Ca2Ni2Zn (Immm)

This crystal was modelled from Ca2Ir2Zn (Immm) by replacing Ir by Ni.

Method
The DFT code relaxed the cell in PBEsol, with the DFT code's soft PAW datasets, plane waves to 420 eV, Gaussian smearing of 0.1 eV. A copy was also relaxed with the hybrid HSE06.

Computing times, on virtual CPUs of a shared AMD EPYC server
Method | k-points | One run
PBEsol | 10×10×10 | 48 s on 1 CPU
r2SCAN | 10×10×10 | 96 s on 1 CPU
HSE06 | 8×8×8 | 88 s on 6 CPUs
PBEsol+DMFT (w2dynamics) | 8×8×8 | not given
One run is the wall time to compute the 5-atom cell from scratch, at fixed geometry with those k-points, plus any analysis of its bands, orbitals and charges, which differs between methods. DMFT's k-points and times are for primitive cells, which can have fewer atoms, and one run covers its bands and all the iterations of its loop.

The properties listed below are for a state with no moment on Ni. The plasma energy is the unscreened one, from the bands' slopes on the Fermi surface, which was sampled on a fine grid of its own, and not on the k-mesh. It is not the plasmon's energy, which is shifted by transitions between bands. Among metals that have been measured, Drude fits to optical data mostly come within 10% of such values for simple and noble metals. They are up to about 40% lower for transition metals and their compounds, and lower still for strongly correlated ones. The mean over directions is a root mean square. The resistivity is only the part that phonons cause in a perfect, ordered crystal, by the Boltzmann equation with harmonic phonons and no thermal expansion. In tests, half of 74 compounds measured 1.1 to 2 times r2SCAN's value, or 1.2 to 2.1 times PBEsol's, in part from their defects. A quarter measured more, carbides often several times as much, and a few about a third less than was computed. The mean over directions is the inverse of the mean conductivity, and is near a polycrystal's value. HSE06 tends to make a metal's bands too wide and its moments too large, so a GGA is often nearer to measurement.

Properties
Method | Formation energy (eV/atom) | Volume per atom (Å³) | Resistivity from phonons at 300 K (mean over directions), in μΩ cm | Drude plasma energy (mean over directions), in eV
PBEsol | −0.223 | 18.43 | 13.3 | 4.60
HSE06 | −0.187 | 19.43 | n/a | n/a

It has no band gap in PBEsol. It has none in HSE06 either. r2SCAN in a DFT program disagrees on the resistivity from phonons at 300 K (mean over directions), giving 17.8 μΩ cm. Dynamical mean-field theory (PBEsol+DMFT in w2dynamics; U = 8.5 eV and J = 0.93 eV on Ni d) describes the paramagnet at 600 K. Such results depend on U and J. The paramagnet is a Fermi liquid. It has a mass enhancement of 1.2 and no large unscreened d moment.

Stability
At 0 K, PBEsol finds no imaginary vibration in a supercell of 320 atoms.

Structure
The crystal is orthorhombic (Immm). Its primitive cell in extended XYZ format, in Å:
5
Lattice="-2.0525 2.5984 4.3193 2.0525 -2.5984 4.3193 2.0525 2.5984 -4.3193" pbc="T T T"
Ca 0 0 2.61
Ca 0 0 6.029
Zn 2.053 0 0
Ni 0 1.347 0
Ni 0 3.85 0